Monoclinic Mo2TaNbC4 from first principles

This crystal was built from Ti2TaNbC4 (P2/m; itself made from TaC by substitution) by replacing Ti by Mo.

The geometry is from PBEsol (GPAW, 550 eV cutoff) under symmetry constraints. Values from the machine-learned potential PET-OMat-S follow a separate relaxation.

Computing times, on virtual CPUs of a shared server
Method | k-points | One run
PBEsol (GPAW) | 7×11×7 | 2.4 min on 6 CPUs
r2SCAN+rVV10 (VASP) | 7×11×7 | not given
PET-OMat-S | n/a | under 1 s on 1 CPU
One run is the wall time to compute the 8-atom cell from scratch, at fixed geometry with those k-points, plus any analysis of its bands, orbitals and charges, which differs between methods.

A machine-learned potential finds that this structure, once disturbed, distorts and gains at least 20 meV per atom. The density of states is a broadened average over interpolated bands, and can be 20% or more from the value at the Fermi level itself. The formation energy's elemental references include diamond-cubic C.

data_Mo2TaNbC4
_symmetry_space_group_name_H-M 'P2/m'
_symmetry_Int_Tables_number 10
_cell_length_a 5.359
_cell_length_b 3.107
_cell_length_c 5.381
_cell_angle_alpha 90
_cell_angle_beta 109.53
_cell_angle_gamma 90
loop_
_atom_site_label
_atom_site_fract_x
_atom_site_fract_y
_atom_site_fract_z
C1 0.248 0 0.7501
C2 0.2468 0.5 0.248
Mo1 0 0 0
Mo2 0 0.5 0.5
Nb1 0.5 0 0.5
Ta1 0.5 0.5 0

At 0 K, PET-OMat-S finds it unstable, with imaginary vibration at the zone centre (down to 184i cm⁻¹).

Formation energy (eV/atom): PBEsol gives −0.294, PET-OMat-S gives −0.231
Volume per atom (Å³): PBEsol gives 10.56, PET-OMat-S gives 10.86
Bulk modulus (GPa): PET-OMat-S gives 306
Density of states at E_F (states/eV per atom): PBEsol gives 0.45

It has no band gap in PBEsol.